Relaxed structures: PbTiO3

In PbTiO3, every O atom was replaced by S or Se. Each began in the structure of PbTiO3, and the atoms and the lattice relaxed within its symmetry.

PbTiS3 (P4mm), relaxed in HSE06 (our DFT code):
{"group": "P4mm", "cell": {"a": 4.649, "c": 5.708}, "sites": [["Pb", "1a", 0, 0, 0.0698], ["S", "1b", 0.5, 0.5, 0.8555], ["S", "2c", 0, 0.5, 0.3549], ["Ti", "1b", 0.5, 0.5, 0.4838]]}

PbTiS3 (P4mm), relaxed in LDA (VASP) (doubtful: it relaxed to a cell whose proportions differ from the given one's by over 8%):
{"group": "P4mm", "cell": {"a": 4.656, "c": 4.993}, "sites": [["Pb", "1a", 0, 0, 0.0324], ["S", "1b", 0.5, 0.5, 0.8998], ["S", "2c", 0, 0.5, 0.3583], ["Ti", "1b", 0.5, 0.5, 0.4699]]}

PbTiSe3 (P4mm), unstable to distortion according to a learned potential, relaxed in HSE06 (our DFT code):
{"group": "P4mm", "cell": {"a": 4.885, "c": 5.995}, "sites": [["Pb", "1a", 0, 0, 0.0746], ["Se", "1b", 0.5, 0.5, 0.8582], ["Se", "2c", 0, 0.5, 0.3508], ["Ti", "1b", 0.5, 0.5, 0.4843]]}

PbTiSe3 (P4mm), unstable to distortion according to a learned potential, relaxed in LDA (VASP) (doubtful: it relaxed to a cell whose proportions differ from the given one's by over 8%):
{"group": "P4mm", "cell": {"a": 4.883, "c": 5.258}, "sites": [["Pb", "1a", 0, 0, 0.0378], ["Se", "1b", 0.5, 0.5, 0.903], ["Se", "2c", 0, 0.5, 0.3524], ["Ti", "1b", 0.5, 0.5, 0.4731]]}
